Relaxed structures: BaSi2

Films of BaSi2 with (11-20) faces were cut to different thicknesses. Each has the bulk's composition, and bare surfaces. The in-plane lattice was held at the bulk's, and all atoms relaxed.

BaSi2 (P-3m1), relaxed in PBEsol (SIESTA):
{"group": "P-3m1", "cell": {"a": 4.061, "c": 5.209}, "sites": [["Ba", "1a", 0, 0, 0], ["Si", "2d", "1/3", "2/3", 0.4387]]}

The (11-20) surface of BaSi2 (P-3m1), 4.1 Å film, relaxed in PBE (our DFT code) (doubtful):
6
Lattice="5.3413 0 0 0 7.0515 0 0 0 15.0407" pbc="T T F"
Ba 0 3.526 6.364
Si 2.662 1.145 6.529
Si 2.679 5.906 6.529
Si 2.679 2.381 8.512
Si 2.662 4.671 8.512
Ba 0 0 8.676

The (11-20) surface of BaSi2 (P-3m1), 4.1 Å film, relaxed in r2SCAN (our DFT code):
6
Lattice="5.3779 0 0 0 7.0274 0 0 0 15.0407" pbc="T T F"
Ba 0 3.514 6.331
Si 2.467 1.127 6.58
Si 2.911 5.901 6.58
Si 2.911 2.387 8.461
Si 2.467 4.641 8.461
Ba 0 0 8.71

The (11-20) surface of BaSi2 (P-3m1), 4.1 Å film, relaxed in PBEsol (SIESTA):
6
Lattice="5.2086 0 0 0 7.0351 0 0 0 15.0407" pbc="T T F"
Ba 0 3.518 6.378
Si 2.406 1.141 6.547
Si 2.802 5.895 6.547
Si 2.802 2.377 8.494
Si 2.406 4.658 8.494
Ba 0 0 8.663

The (11-20) surface of BaSi2 (P-3m1), 6.1 Å film, relaxed in PBE (our DFT code):
9
Lattice="5.3413 0 0 0 7.0515 0 0 0 17.0814" pbc="T T F"
Ba 0 3.526 6.117
Si 2.671 1.203 6.428
Si 2.671 5.848 6.428
Ba 0 0 8.541
Si 2.671 2.313 8.541
Si 2.671 4.739 8.541
Si 2.671 1.203 10.653
Si 2.671 5.848 10.653
Ba 0 3.526 10.965

The (11-20) surface of BaSi2 (P-3m1), 6.1 Å film, relaxed in r2SCAN (our DFT code):
9
Lattice="5.3779 0 0 0 7.0274 0 0 0 17.0814" pbc="T T F"
Ba 0 3.514 6.088
Si 2.689 1.196 6.446
Si 2.689 5.831 6.446
Ba 0 0 8.541
Si 2.689 2.306 8.541
Si 2.689 4.721 8.541
Si 2.689 1.196 10.636
Si 2.689 5.831 10.636
Ba 0 3.514 10.993

The (11-20) surface of BaSi2 (P-3m1), 6.1 Å film, relaxed in PBEsol (SIESTA):
9
Lattice="5.2086 0 0 0 7.0351 0 0 0 17.0814" pbc="T T F"
Ba 0 3.518 6.171
Si 2.604 1.207 6.42
Si 2.604 5.828 6.42
Ba 0 0 8.541
Si 2.604 2.307 8.541
Si 2.604 4.728 8.541
Si 2.604 1.207 10.662
Si 2.604 5.828 10.662
Ba 0 3.518 10.911

The (11-20) surface of BaSi2 (P-3m1), 8.2 Å film, relaxed in PBE (our DFT code):
12
Lattice="5.3413 0 0 0 7.0515 0 0 0 19.1221" pbc="T T F"
Ba 0 3.526 6.185
Si 2.671 1.188 6.411
Si 2.671 5.864 6.411
Ba 0 0 8.441
Si 2.67 2.308 8.5
Si 2.671 4.743 8.5
Si 2.671 1.218 10.622
Si 2.67 5.834 10.622
Ba 0 3.526 10.681
Si 2.671 2.338 12.711
Si 2.671 4.713 12.711
Ba 0 0 12.937

The (11-20) surface of BaSi2 (P-3m1), 8.2 Å film, relaxed in r2SCAN (our DFT code):
12
Lattice="5.3779 0 0 0 7.0274 0 0 0 19.1221" pbc="T T F"
Ba 0 3.514 6.156
Si 2.689 1.181 6.433
Si 2.689 5.847 6.433
Ba 0 0 8.42
Si 2.689 2.301 8.507
Si 2.689 4.726 8.507
Si 2.689 1.212 10.615
Si 2.689 5.815 10.615
Ba 0 3.514 10.702
Si 2.689 2.333 12.69
Si 2.689 4.694 12.69
Ba 0 0 12.966

The (11-20) surface of BaSi2 (P-3m1), 8.2 Å film, relaxed in PBEsol (SIESTA):
12
Lattice="5.2086 0 0 0 7.0351 0 0 0 19.1221" pbc="T T F"
Ba 0 3.518 6.232
Si 2.604 1.192 6.407
Si 2.604 5.843 6.407
Ba 0 0 8.466
Si 2.604 2.304 8.5
Si 2.604 4.731 8.5
Si 2.604 1.213 10.622
Si 2.604 5.822 10.622
Ba 0 3.518 10.657
Si 2.604 2.325 12.715
Si 2.604 4.71 12.715
Ba 0 0 12.89

The (11-20) surface of BaSi2 (P-3m1), 10.2 Å film, relaxed in PBE (our DFT code):
15
Lattice="5.3413 0 0 0 7.0515 0 0 0 21.1628" pbc="T T F"
Ba 0 3.526 6.172
Si 2.676 1.19 6.427
Si 2.665 5.862 6.427
Ba 0 0 8.397
Si 2.537 2.327 8.505
Si 2.804 4.725 8.505
Si 2.933 1.2 10.581
Ba 0 3.526 10.581
Si 2.408 5.851 10.581
Si 2.537 2.327 12.658
Si 2.804 4.725 12.658
Ba 0 0 12.766
Si 2.676 1.19 14.735
Si 2.665 5.862 14.735
Ba 0 3.526 14.991

The (11-20) surface of BaSi2 (P-3m1), 10.2 Å film, relaxed in r2SCAN (our DFT code):
15
Lattice="5.3779 0 0 0 7.0274 0 0 0 21.1628" pbc="T T F"
Ba 0 3.514 6.154
Si 2.696 1.181 6.453
Si 2.682 5.846 6.453
Ba 0 0 8.398
Si 2.556 2.319 8.516
Si 2.822 4.708 8.516
Si 2.967 1.195 10.581
Ba 0 3.514 10.581
Si 2.411 5.833 10.581
Si 2.556 2.319 12.647
Si 2.822 4.708 12.647
Ba 0 0 12.765
Si 2.696 1.181 14.71
Si 2.682 5.846 14.71
Ba 0 3.514 15.009

The (11-20) surface of BaSi2 (P-3m1), 10.2 Å film, relaxed in PBEsol (SIESTA):
15
Lattice="5.2086 0 0 0 7.0351 0 0 0 21.1628" pbc="T T F"
Ba 0 3.518 6.221
Si 2.611 1.195 6.425
Si 2.597 5.84 6.425
Ba 0 0 8.422
Si 2.484 2.321 8.507
Si 2.725 4.715 8.507
Si 2.839 1.196 10.581
Ba 0 3.518 10.581
Si 2.37 5.839 10.581
Ba 0 0 12.741
Si 2.484 2.321 12.656
Si 2.725 4.715 12.656
Si 2.611 1.195 14.738
Si 2.597 5.84 14.738
Ba 0 3.518 14.942
